Relaxed structures: MgCuSn

In MgCuSn, a fraction x of the Sn atoms was replaced by Sb. Every composition used one cell of 12 atoms with 4 of these sites, and the atoms and the lattice relaxed.

Mg2Cu2SnSb (P-4m2), relaxed in PBEsol (VASP):
{"group": "P-4m2", "cell": {"a": 4.341, "c": 6.176}, "sites": [["Cu", "2g", 0, 0.5, 0.2502], ["Mg", "1a", 0, 0, 0], ["Mg", "1c", 0.5, 0.5, 0.5], ["Sb", "1b", 0.5, 0.5, 0], ["Sn", "1d", 0, 0, 0.5]]}

Mg2Cu2SnSb (P-4m2), relaxed in LDA (GPAW):
{"group": "P-4m2", "cell": {"a": 4.282, "c": 6.094}, "sites": [["Cu", "2g", 0, 0.5, 0.2502], ["Mg", "1a", 0, 0, 0], ["Mg", "1c", 0.5, 0.5, 0.5], ["Sb", "1b", 0.5, 0.5, 0], ["Sn", "1d", 0, 0, 0.5]]}
